Relaxed structures: Co3Ag4Cu5

The amount of Cd in Co3Ag4Cu5 was varied, by putting it in place of one Cu atom (site 2 of 5) in cells of 48 and 12 atoms. In each cell the atoms and the lattice relaxed.

Co3Ag4Cu5 (P3m1), spin-polarized, relaxed in PBEsol:
{"group": "P3m1", "cell": {"a": 2.652, "c": 25.732}, "sites": [["Ag", "1a", 0, 0, 0.4901], ["Ag", "1a", 0, 0, 0.6841], ["Ag", "1c", "2/3", "1/3", 0.2385], ["Ag", "1c", "2/3", "1/3", 0.5872], ["Co", "1a", 0, 0, 0.0031], ["Co", "1b", "1/3", "2/3", 0.074], ["Co", "1b", "1/3", "2/3", 0.7712], ["Cu", "1a", 0, 0, 0.151], ["Cu", "1a", 0, 0, 0.326], ["Cu", "1a", 0, 0, 0.8472], ["Cu", "1b", "1/3", "2/3", 0.4028], ["Cu", "1c", "2/3", "1/3", 0.9249]]}

Co3Ag4Cu5 (P3m1), spin-polarized, relaxed in HSE06:
{"group": "P3m1", "cell": {"a": 2.727, "c": 26.482}, "sites": [["Ag", "1a", 0, 0, 0.4878], ["Ag", "1a", 0, 0, 0.6816], ["Ag", "1c", "2/3", "1/3", 0.2416], ["Ag", "1c", "2/3", "1/3", 0.5842], ["Co", "1a", 0, 0, 0.0006], ["Co", "1b", "1/3", "2/3", 0.0776], ["Co", "1b", "1/3", "2/3", 0.7706], ["Cu", "1a", 0, 0, 0.155], ["Cu", "1a", 0, 0, 0.3275], ["Cu", "1a", 0, 0, 0.8475], ["Cu", "1b", "1/3", "2/3", 0.4022], ["Cu", "1c", "2/3", "1/3", 0.9237]]}

Co3Ag4Cu5 (P3m1), spin-polarized, relaxed in HISS:
{"group": "P3m1", "cell": {"a": 2.754, "c": 26.321}, "sites": [["Ag", "1a", 0, 0, 0.4883], ["Ag", "1a", 0, 0, 0.681], ["Ag", "1c", "2/3", "1/3", 0.2424], ["Ag", "1c", "2/3", "1/3", 0.5843], ["Co", "1a", 0, 0, 0.9999], ["Co", "1b", "1/3", "2/3", 0.0759], ["Co", "1b", "1/3", "2/3", 0.7706], ["Cu", "1a", 0, 0, 0.1558], ["Cu", "1a", 0, 0, 0.3281], ["Cu", "1a", 0, 0, 0.8477], ["Cu", "1b", "1/3", "2/3", 0.4029], ["Cu", "1c", "2/3", "1/3", 0.9232]]}

Cd substituting for Cu (site 2 of 5) in Co3Ag4Cu5 (P3m1), 5% Cd, spin-polarized, relaxed in PBEsol:
{"group": "P3m1", "cell": {"a": 5.318, "c": 25.901}, "sites": [["Ag", "1a", 0, 0, 0.4909], ["Ag", "1a", 0, 0, 0.6855], ["Ag", "1b", "1/3", "2/3", 0.2407], ["Ag", "1b", "1/3", "2/3", 0.5895], ["Ag", "3d", 0.3332, 0.1666, 0.5889], ["Ag", "3d", 0.3352, 0.1676, 0.2335], ["Ag", "3d", 0.5, 0.0001, 0.6857], ["Ag", "3d", 0.5002, 0.0004, 0.4923], ["Cd", "1a", 0, 0, 0.3248], ["Co", "1a", 0, 0, 0.0017], ["Co", "1c", "2/3", "1/3", 0.0724], ["Co", "1c", "2/3", "1/3", 0.7723], ["Co", "3d", 0.1665, 0.3331, 0.7722], ["Co", "3d", 0.1672, 0.3344, 0.072], ["Co", "3d", 0.5007, 0.0013, 0.0017], ["Cu", "1a", 0, 0, 0.1475], ["Cu", "1a", 0, 0, 0.8476], ["Cu", "1b", "1/3", "2/3", 0.9245], ["Cu", "1c", "2/3", "1/3", 0.4041], ["Cu", "3d", 0.0002, 0.5001, 0.8476], ["Cu", "3d", 0.0039, 0.5019, 0.1485], ["Cu", "3d", 0.1721, 0.3442, 0.4058], ["Cu", "3d", 0.3332, 0.1666, 0.9244], ["Cu", "3d", 0.5012, 0.0025, 0.3268]]}

Cd substituting for Cu (site 2 of 5) in Co3Ag4Cu5 (P3m1), 20% Cd, spin-polarized, relaxed in PBEsol:
12
Lattice="2.6968 0 0 -1.3484 2.3355 0 0 0 26.1411" pbc="T T T"
Co 0 1.557 1.752
Cu 0 0 3.709
Ag 1.348 0.778 5.925
Cd 0 0 8.541
Cu 0 1.557 10.865
Ag 0 0 13.06
Ag 1.348 0.778 15.53
Ag 0 0 17.994
Co 0 1.557 20.205
Cu 0 0 22.134
Cu 1.348 0.778 24.107
Co 0 0 26.094

Cd substituting for Cu (site 2 of 5) in Co3Ag4Cu5 (P3m1), 20% Cd, spin-polarized, relaxed in HSE06 (doubtful):
12
Lattice="2.8083 0 0 -1.4041 2.432 0 0 0 26.3756" pbc="T T T"
Co 0 1.621 1.811
Cu 0 0 3.833
Ag 1.404 0.811 6.041
Cd 0 0 8.624
Cu 0 1.621 10.925
Ag 0 0 13.112
Ag 1.404 0.811 15.578
Ag 0 0 18.075
Co 0 1.621 20.385
Cu 0 0 22.362
Cu 1.404 0.811 24.331
Co 0 0 26.364

Cd substituting for Cu (site 2 of 5) in Co3Ag4Cu5 (P3m1), 20% Cd, spin-polarized, relaxed in HISS (doubtful):
12
Lattice="2.8148 0 0 -1.4074 2.4377 0 0 0 26.375" pbc="T T T"
Co 0 1.625 1.836
Cu 0 0 3.865
Ag 1.407 0.813 6.066
Cd 0 0 8.63
Cu 0 1.625 10.919
Ag 0 0 13.106
Ag 1.407 0.813 15.568
Ag 0 0 18.056
Co 0 1.625 20.377
Cu 0 0 22.355
Cu 1.407 0.813 24.312
Co 0 0 26.347
